Crystal record: InAl5N3As3 (P3m1)

InAl5N3As3 was derived from InAl5N3P3 (P3m1; itself made from AlN by substitution) by replacing P by As.

Structure relaxed by PBE in the program Quantum ESPRESSO. Relaxed separately: the machine-learned potential PET-OMAD-S and PBEsol (VASP).

Computing times, on virtual CPUs of a shared server
Method | k-points | One run
PBE (Quantum ESPRESSO) | 10×10×2 | 1.9 min on 8 CPUs
PBEsol (VASP) | 10×10×2 | not given
rSCAN (GPAW) | 10×10×2 | not given
PET-OMAD-S | n/a | under 1 s on 1 CPU
One run is the wall time to compute the 12-atom cell from scratch, at fixed geometry with those k-points, plus any analysis of its bands, orbitals and charges, which differs between methods.

An atom moved by 0.9 Å as the cell relaxed, so its bonds may not be those that it was built with. The cell's proportions changed by 28% as it relaxed. A machine-learned potential finds that this structure, once disturbed, distorts and gains at least 32 meV per atom. The density of states is a broadened average over interpolated bands, and can be 20% or more from the value at the Fermi level itself.

Formation energy (eV/atom): PBE gives −0.419, PET-OMAD-S gives −0.445, PBEsol gives −0.471
Volume per atom (Å³): PBE gives 16.98, PET-OMAD-S gives 16.31, PBEsol gives 16.29
Density of states within 0.4 eV of E_F (states/eV per atom): PBE gives 0.19, PBEsol gives 0.21

It has no band gap in PBE.

At 0 K, PET-OMAD-S finds it unstable, with imaginary vibration in a supercell of 48 atoms (down to 130i cm⁻¹).

The crystal is trigonal (P3m1). Its primitive cell in fractional coordinates:
a, b, c = 3.306, 3.306, 21.517 Å; α, β, γ = 90°, 90°, 120°
N 0 0 0.3375
N 0 0 0.6333
N 0 0 0.9232
Al 0.6667 0.3333 0.3466
Al 0 0 0.5438
Al 0.6667 0.3333 0.6563
Al 0 0 0.8367
Al 0.6667 0.3333 0.9536
As 0.6667 0.3333 0.0686
As 0.6667 0.3333 0.4779
As 0.6667 0.3333 0.7724
In 0 0 0.21